Relaxed structures: In2Ga3AlP6

In In2Ga3AlP6, a fraction x of the P atoms was replaced by As. Every composition used one cell of 12 atoms with 6 of these sites, and the atoms and the lattice relaxed.

In2Ga3AlAs6 (Cm), relaxed in PBEsol (VASP):
{"group": "Cm", "cell": {"a": 15.237, "b": 4.089, "c": 9.788, "beta": 105.84}, "sites": [["Al", "2a", 0.2184, 0.5, 0.9428], ["As", "2a", 0.0228, 0.5, 0.1599], ["As", "2a", 0.0747, 0.5, 0.7538], ["As", "2a", 0.1812, 0, 0.4838], ["As", "2a", 0.2296, 0, 0.0885], ["As", "2a", 0.3375, 0.5, 0.8165], ["As", "2a", 0.4029, 0.5, 0.449], ["Ga", "2a", 0.0587, 0, 0.6076], ["Ga", "2a", 0.115, 0, 0.2246], ["Ga", "2a", 0.2746, 0.5, 0.5583], ["In", "2a", 0.3887, 0, 0.2805], ["In", "2a", 0.4459, 0, 0.8848]]}
